Relaxed structures: TaWV2Ge2

In TaWV2Ge2, every Ta atom was replaced by Ti or Nb. Each began in the structure of TaWV2Ge2, and the atoms and the lattice relaxed within its symmetry.

TaWV2Ge2 (P4mm), relaxed in LDA (Quantum ESPRESSO):
{"group": "P4mm", "cell": {"a": 3.52, "c": 6.879}, "sites": [["Ge", "1a", 0, 0, 0.2605], ["Ge", "1b", 0.5, 0.5, 0.7385], ["Ta", "1a", 0, 0, 0.641], ["V", "2c", 0, 0.5, 0.0004], ["W", "1b", 0.5, 0.5, 0.3593]]}

TaWV2Ge2 (P4mm), relaxed in SCAN (VASP):
{"group": "P4mm", "cell": {"a": 3.548, "c": 6.945}, "sites": [["Ge", "1a", 0, 0, 0.26], ["Ge", "1b", 0.5, 0.5, 0.7386], ["Ta", "1a", 0, 0, 0.638], ["V", "2c", 0, 0.5, 0.0011], ["W", "1b", 0.5, 0.5, 0.3613]]}

TaWV2Ge2 (P4mm), relaxed in OFR2 (VASP):
{"group": "P4mm", "cell": {"a": 3.563, "c": 6.931}, "sites": [["Ge", "1a", 0, 0, 0.2605], ["Ge", "1b", 0.5, 0.5, 0.7384], ["Ta", "1a", 0, 0, 0.6406], ["V", "2c", 0, 0.5, 0.0004], ["W", "1b", 0.5, 0.5, 0.3597]]}

TiWV2Ge2 (P4mm), relaxed in PBEsol (our DFT code):
{"group": "P4mm", "cell": {"a": 3.518, "c": 6.959}, "sites": [["Ge", "1a", 0, 0, 0.2632], ["Ge", "1b", 0.5, 0.5, 0.7348], ["Ti", "1a", 0, 0, 0.6402], ["V", "2c", 0, 0.5, 0.9994], ["W", "1b", 0.5, 0.5, 0.3631]]}

TiWV2Ge2 (P4mm), relaxed in SCAN (VASP):
{"group": "P4mm", "cell": {"a": 3.517, "c": 6.986}, "sites": [["Ge", "1a", 0, 0, 0.2636], ["Ge", "1b", 0.5, 0.5, 0.735], ["Ti", "1a", 0, 0, 0.6385], ["V", "2c", 0, 0.5, 0.9989], ["W", "1b", 0.5, 0.5, 0.3651]]}

TiWV2Ge2 (P4mm), relaxed in OFR2 (VASP):
{"group": "P4mm", "cell": {"a": 3.531, "c": 6.96}, "sites": [["Ge", "1a", 0, 0, 0.2637], ["Ge", "1b", 0.5, 0.5, 0.7345], ["Ti", "1a", 0, 0, 0.64], ["V", "2c", 0, 0.5, 0.9994], ["W", "1b", 0.5, 0.5, 0.363]]}

TiWV2Ge2 (P4mm), relaxed in HSE06 (our DFT code):
{"group": "P4mm", "cell": {"a": 3.523, "c": 6.989}, "sites": [["Ge", "1a", 0, 0, 0.2617], ["Ge", "1b", 0.5, 0.5, 0.7367], ["Ti", "1a", 0, 0, 0.6371], ["V", "2c", 0, 0.5, 0.999], ["W", "1b", 0.5, 0.5, 0.3663]]}

NbWV2Ge2 (P4mm), unstable to distortion according to a learned potential, relaxed in PBEsol (our DFT code):
{"group": "P4mm", "cell": {"a": 3.554, "c": 6.946}, "sites": [["Ge", "1a", 0, 0, 0.2612], ["Ge", "1b", 0.5, 0.5, 0.7381], ["Nb", "1a", 0, 0, 0.6409], ["V", "2c", 0, 0.5, 0.0015], ["W", "1b", 0.5, 0.5, 0.3567]]}

NbWV2Ge2 (P4mm), unstable to distortion according to a learned potential, relaxed in LDA (Quantum ESPRESSO):
{"group": "P4mm", "cell": {"a": 3.524, "c": 6.902}, "sites": [["Ge", "1a", 0, 0, 0.261], ["Ge", "1b", 0.5, 0.5, 0.7384], ["Nb", "1a", 0, 0, 0.6408], ["V", "2c", 0, 0.5, 0.0015], ["W", "1b", 0.5, 0.5, 0.3568]]}

NbWV2Ge2 (P4mm), unstable to distortion according to a learned potential, relaxed in SCAN (VASP):
{"group": "P4mm", "cell": {"a": 3.553, "c": 6.969}, "sites": [["Ge", "1a", 0, 0, 0.2605], ["Ge", "1b", 0.5, 0.5, 0.7386], ["Nb", "1a", 0, 0, 0.6381], ["V", "2c", 0, 0.5, 0.0019], ["W", "1b", 0.5, 0.5, 0.3589]]}

NbWV2Ge2 (P4mm), unstable to distortion according to a learned potential, relaxed in OFR2 (VASP):
{"group": "P4mm", "cell": {"a": 3.564, "c": 6.95}, "sites": [["Ge", "1a", 0, 0, 0.2613], ["Ge", "1b", 0.5, 0.5, 0.7379], ["Nb", "1a", 0, 0, 0.6405], ["V", "2c", 0, 0.5, 0.0015], ["W", "1b", 0.5, 0.5, 0.3573]]}

NbWV2Ge2 (P4mm), unstable to distortion according to a learned potential, relaxed in HSE06 (our DFT code):
{"group": "P4mm", "cell": {"a": 3.558, "c": 6.977}, "sites": [["Ge", "1a", 0, 0, 0.259], ["Ge", "1b", 0.5, 0.5, 0.7402], ["Nb", "1a", 0, 0, 0.637], ["V", "2c", 0, 0.5, 0.0011], ["W", "1b", 0.5, 0.5, 0.3615]]}

NbWV2Ge2 (P4mm), unstable to distortion according to a learned potential, relaxed in optB88-vdW (CP2K):
{"group": "P4mm", "cell": {"a": 3.601, "c": 7.043}, "sites": [["Ge", "1a", 0, 0, 0.2614], ["Ge", "1b", 0.5, 0.5, 0.7378], ["Nb", "1a", 0, 0, 0.6402], ["V", "2c", 0, 0.5, 0.0015], ["W", "1b", 0.5, 0.5, 0.3575]]}
